Relaxed structures: Ru5Rh

A uniaxial stress strained Ru5Rh along [100]. Positive strain is tensile. Indices refer to the conventional cell of the ordered crystal (Pmm2). On the hexagonal axes of the simpler crystal in which Ru and Rh aren't told apart, [100] is of the type <11-20>. The atoms and the rest of the lattice relaxed, so that the only stress is the imposed one.

Ru5Rh (Pmm2), +1.5% uniaxial strain along [100], relaxed in PBE:
{"group": "Pmm2", "cell": {"a": 2.763, "b": 12.853, "c": 4.701}, "sites": [["Rh", "2h", 0.5, 0.1669, 0.8327], ["Ru", "1a", 0, 0, 0.6664], ["Ru", "1b", 0, 0.5, 0.3332], ["Ru", "1c", 0.5, 0, 0.1668], ["Ru", "1d", 0.5, 0.5, 0.8327], ["Ru", "2g", 0, 0.1662, 0.3344], ["Ru", "2g", 0, 0.3353, 0.6668], ["Ru", "2h", 0.5, 0.334, 0.1666]]}

Ru5Rh (Pmm2), +3% uniaxial strain along [100], relaxed in PBE:
{"group": "Pmm2", "cell": {"a": 2.804, "b": 12.814, "c": 4.683}, "sites": [["Rh", "2h", 0.5, 0.1669, 0.8321], ["Ru", "1a", 0, 0, 0.6671], ["Ru", "1b", 0, 0.5, 0.3328], ["Ru", "1c", 0.5, 0, 0.1672], ["Ru", "1d", 0.5, 0.5, 0.8321], ["Ru", "2g", 0, 0.1662, 0.3338], ["Ru", "2g", 0, 0.3352, 0.6674], ["Ru", "2h", 0.5, 0.334, 0.1671]]}

Ru5Rh (Pmm2), +4.5% uniaxial strain along [100], relaxed in PBE:
{"group": "Pmm2", "cell": {"a": 2.845, "b": 12.776, "c": 4.664}, "sites": [["Rh", "2h", 0.5, 0.1668, 0.8313], ["Ru", "1a", 0, 0, 0.6679], ["Ru", "1b", 0, 0.5, 0.3322], ["Ru", "1c", 0.5, 0, 0.1679], ["Ru", "1d", 0.5, 0.5, 0.8313], ["Ru", "2g", 0, 0.1662, 0.3331], ["Ru", "2g", 0, 0.335, 0.6681], ["Ru", "2h", 0.5, 0.334, 0.1678]]}

Ru5Rh (Pmm2), +4.5% uniaxial strain along [100], other dimensions held, relaxed in PBE:
{"group": "Pmm2", "cell": {"a": 2.845, "b": 12.891, "c": 4.719}, "sites": [["Rh", "2h", 0.5, 0.1668, 0.8319], ["Ru", "1a", 0, 0, 0.667], ["Ru", "1b", 0, 0.5, 0.3328], ["Ru", "1c", 0.5, 0, 0.1675], ["Ru", "1d", 0.5, 0.5, 0.8319], ["Ru", "2g", 0, 0.1662, 0.3338], ["Ru", "2g", 0, 0.3353, 0.6674], ["Ru", "2h", 0.5, 0.3341, 0.1673]]}
